Relaxed structures: GaAl5Sb6

One point defect at a time was put into GaAl5Sb6: Al vacancy (site 1 of 3); Sb-on-Al antisite (site 2 of 3); H interstitial. The perfect cell has 48 atoms. Its lattice was held, and the atoms relaxed.

A neutral Al vacancy (site 1 of 3) in GaAl5Sb6 (R3), 48-atom cell, relaxed in r2SCAN:
47
Lattice="-7.532 -4.3486 7.1714 7.532 -4.3486 7.1714 0 8.6972 7.1714" pbc="T T T"
Al -1.261 -2.172 3.581
Sb 3.754 -2.205 4.502
Sb -3.776 -2.134 4.49
Sb -0.012 0.016 4.503
Sb 0.007 4.353 4.488
Al -0.001 -4.335 7.167
Al -3.758 -2.16 7.171
Al 3.718 -2.091 7.193
Ga 0.098 -0.001 7.179
Al 3.718 2.086 7.187
Al 0.009 4.336 7.174
Sb -5.017 -4.36 8.056
Sb 2.524 -4.344 8.056
Sb 6.261 -2.164 8.08
Sb -1.24 -2.146 8.079
Sb -5.034 0.02 8.058
Sb -1.248 2.144 8.055
Sb 2.527 4.331 8.083
Sb -1.272 6.513 8.066
Sb 2.484 -0.002 8.365
Al -5.02 -4.358 10.738
Al -5.016 -0.001 10.749
Al 6.212 2.142 10.749
Al 2.524 -4.262 10.751
Al -1.191 -2.115 10.773
Al 6.213 -2.141 10.773
Al -1.205 2.12 10.752
Al 2.521 4.256 10.774
Sb 3.669 -1.966 11.595
Sb 0.232 0.008 11.585
Sb 3.661 1.959 11.616
Sb 0.003 -4.345 11.66
Sb -3.745 -2.178 11.667
Sb -3.74 2.167 11.668
Sb -0.006 4.342 11.652
Ga -0.015 -4.352 14.338
Al 3.768 -2.161 14.266
Al 0.007 0 14.259
Ga -3.76 2.156 14.338
Ga 3.769 2.18 14.266
Al 7.515 4.349 14.338
Sb -1.268 -2.177 15.222
Sb -1.252 2.168 15.233
Sb 2.517 0.015 15.253
Al 2.508 0.006 17.929
Al -1.262 2.173 17.923
Sb -0.029 -0.021 18.829

A neutral Al vacancy (site 1 of 3) in GaAl5Sb6 (R3), 48-atom cell, relaxed in PBEsol:
47
Lattice="-7.5083 -4.3349 7.1438 7.5083 -4.3349 7.1438 0 8.6698 7.1438" pbc="T T T"
Al -1.254 -2.164 3.567
Sb 3.739 -2.196 4.5
Sb -3.763 -2.124 4.475
Sb -0.011 0.024 4.498
Sb -0.006 4.346 4.469
Al 0.002 -4.317 7.142
Al -3.745 -2.149 7.15
Al 3.702 -2.067 7.188
Ga 0.114 -0.003 7.168
Al 3.695 2.068 7.173
Al 0.01 4.32 7.151
Sb -5 -4.349 8.021
Sb 2.527 -4.335 8.018
Sb -5.021 0.03 8.022
Sb -1.252 2.13 8.017
Sb -1.284 6.488 8.027
Sb 6.242 -2.157 8.063
Sb -1.232 -2.136 8.063
Sb 2.521 4.319 8.061
Sb 2.477 0.003 8.434
Al -5.003 -4.343 10.696
Al 2.53 -4.236 10.714
Al -5.007 -0.002 10.708
Al -1.182 2.089 10.715
Al 6.163 2.14 10.708
Al 2.524 4.232 10.75
Al -5.003 4.338 10.723
Al -1.171 -2.091 10.753
Al 6.165 -2.131 10.752
Sb 3.591 -1.87 11.498
Sb 0.349 0.004 11.499
Sb 3.589 1.87 11.516
Sb 0.01 -4.33 11.614
Sb -3.729 -2.171 11.63
Sb -3.716 2.152 11.621
Sb -0.006 4.323 11.604
Al 3.747 -2.149 14.173
Al 0.017 -0.001 14.174
Ga 3.748 2.162 14.168
Ga -0.019 -4.34 14.283
Ga -3.743 2.146 14.282
Al 7.488 4.332 14.284
Sb -1.266 -2.166 15.154
Sb 2.511 0.015 15.193
Sb -1.241 2.155 15.168
Al -1.257 2.168 17.854
Sb -0.032 -0.028 18.753

A neutral Sb-on-Al antisite (site 2 of 3) in GaAl5Sb6 (R3), 48-atom cell, relaxed in r2SCAN:
{"group": "R3", "cell": {"a": 15.064, "c": 21.514}, "sites": [["Al", "3a", 0, 0, 0.6669], ["Al", "9b", 0.0002, 0.3339, 0.5], ["Al", "9b", 0.0004, 0.831, 0.8317], ["Al", "9b", 0.0004, 0.5, 0.9996], ["Al", "9b", 0.1647, 0.6672, 0.8354], ["Al", "9b", 0.1661, 0.1657, 0.4995], ["Al", "9b", 0.1678, 0.3373, 0.0004], ["Ga", "3a", 0, 0, 0.3317], ["Ga", "9b", 0.0046, 0.5017, 0.3316], ["Sb", "3a", 0, 0, 0.0011], ["Sb", "3a", 0, 0, 0.2071], ["Sb", "3a", 0, 0, 0.5422], ["Sb", "3a", 0, 0, 0.8643], ["Sb", "9b", 0.0005, 0.3348, 0.3754], ["Sb", "9b", 0.0005, 0.5005, 0.208], ["Sb", "9b", 0.001, 0.4999, 0.5431], ["Sb", "9b", 0.0015, 0.8364, 0.3749], ["Sb", "9b", 0.1494, 0.6679, 0.7127], ["Sb", "9b", 0.1664, 0.3342, 0.2088], ["Sb", "9b", 0.167, 0.1659, 0.7076]]}

A neutral Sb-on-Al antisite (site 2 of 3) in GaAl5Sb6 (R3), 48-atom cell, relaxed in PBEsol:
{"group": "R3", "cell": {"a": 15.017, "c": 21.432}, "sites": [["Al", "3a", 0, 0, 0.6674], ["Al", "9b", 0.0001, 0.3339, 0.4999], ["Al", "9b", 0.0004, 0.8307, 0.8319], ["Al", "9b", 0.0004, 0.5002, 0.9996], ["Al", "9b", 0.1649, 0.6672, 0.8354], ["Al", "9b", 0.166, 0.1656, 0.4994], ["Al", "9b", 0.1675, 0.3373, 0.0005], ["Ga", "3a", 0, 0, 0.3316], ["Ga", "9b", 0.0046, 0.5014, 0.3314], ["Sb", "3a", 0, 0, 0.0012], ["Sb", "3a", 0, 0, 0.2071], ["Sb", "3a", 0, 0, 0.5425], ["Sb", "3a", 0, 0, 0.8644], ["Sb", "9b", 0.0007, 0.5005, 0.2079], ["Sb", "9b", 0.0008, 0.335, 0.3754], ["Sb", "9b", 0.0009, 0.4997, 0.5432], ["Sb", "9b", 0.0014, 0.8364, 0.3748], ["Sb", "9b", 0.1498, 0.6682, 0.7125], ["Sb", "9b", 0.1664, 0.3342, 0.2086], ["Sb", "9b", 0.167, 0.6674, 0.3743]]}

A neutral H interstitial in GaAl5Sb6 (R3), 48-atom cell, relaxed in r2SCAN:
49
Lattice="-7.532 -4.3486 7.1714 7.532 -4.3486 7.1714 0 8.6972 7.1714" pbc="T T T"
Al 2.503 0.013 3.588
Sb -3.755 -2.195 4.48
Sb 3.726 -2.18 4.483
Sb -0.012 -0.001 4.495
Sb -0.016 4.249 4.569
Al 3.689 2.173 7.128
Al 7.497 -4.342 7.211
Al -3.796 -2.172 7.158
Al 3.743 -2.173 7.164
Ga -0.028 -0.002 7.169
Al -0.032 4.351 7.225
Sb 2.509 -4.374 8.048
Sb -5.038 -4.361 8.077
Sb -1.276 -2.172 8.067
Sb 6.256 -2.143 8.082
Sb -5.068 -0.005 8.072
Sb 2.47 -0.005 8.077
Sb -1.292 2.157 8.085
Sb 2.492 4.357 8.098
Sb -1.32 6.527 8.08
Al -1.306 -6.492 10.74
Al 2.52 -4.374 10.735
Al -1.235 -2.159 10.753
Al 6.227 -2.194 10.764
Al -5.079 0.014 10.755
Al 2.564 0.089 10.77
Al -1.281 2.172 10.766
Al 2.564 4.26 10.788
Al -1.245 6.511 10.76
Sb 0.003 -4.352 11.631
Sb -3.758 -2.157 11.626
Sb 0.026 0.027 11.634
Sb 4.02 2.173 11.58
Sb 3.717 -2.169 11.652
Sb -3.795 2.173 11.677
Sb 0.018 4.329 11.651
Ga 3.729 2.159 14.224
Ga -0.025 -4.333 14.299
Al 3.723 -2.176 14.338
Al -0.023 -0.009 14.304
Ga -3.793 2.168 14.34
Al -0.015 4.346 14.331
Sb -1.327 -2.181 15.147
Sb 2.489 0.019 15.238
Sb -1.286 2.167 15.232
H 1.134 -2.159 17.026
Al -0.411 -2.172 17.627
Al 2.464 -0.011 17.924
Sb -0.017 0.112 18.897

A neutral H interstitial in GaAl5Sb6 (R3), 48-atom cell, relaxed in PBEsol:
49
Lattice="-7.5083 -4.3349 7.1438 7.5083 -4.3349 7.1438 0 8.6698 7.1438" pbc="T T T"
Al -0.041 0.003 0.062
Al 2.491 0.018 3.58
Sb -3.762 -2.234 4.451
Sb 3.7 -2.176 4.467
Sb -0.019 0.005 4.479
Sb -0.024 4.241 4.558
Al -3.792 -2.164 7.122
Al 3.728 -2.167 7.139
Ga -0.032 0.001 7.143
Al 3.67 2.166 7.102
Al -0.033 4.346 7.211
Sb 2.504 -4.37 8.009
Sb -1.278 -2.162 8.03
Sb 6.236 -2.128 8.05
Sb -5.059 -0.001 8.042
Sb 2.456 -0.007 8.049
Sb -1.292 2.152 8.049
Sb -5.022 -4.347 8.05
Sb 2.486 4.346 8.076
Sb -1.333 6.507 8.06
Al -1.318 -6.457 10.696
Al 2.522 -4.385 10.69
Al 6.195 -2.184 10.722
Al -1.223 -2.147 10.709
Al -5.07 0.018 10.716
Al 2.571 0.106 10.733
Al -1.278 2.17 10.723
Al -1.248 6.487 10.732
Al 2.573 4.223 10.757
Sb 4.084 2.161 11.511
Sb 0.01 -4.337 11.581
Sb 3.691 -2.168 11.598
Sb -3.741 -2.144 11.579
Sb 0.034 0.035 11.582
Sb -3.782 2.158 11.641
Sb 0.029 4.313 11.604
Ga 3.718 2.152 14.143
Ga -0.026 -4.317 14.238
Al -0.027 -0.012 14.244
Al 3.707 -2.17 14.276
Ga -3.784 2.161 14.292
Al -0.016 4.334 14.277
Sb -1.322 -2.177 15.094
Sb 2.479 0.023 15.165
Sb -1.284 2.16 15.17
H 1.21 -2.102 16.983
Al -0.383 -2.151 17.562
Al 2.409 -0.066 17.836
Sb -0.045 0.127 18.844
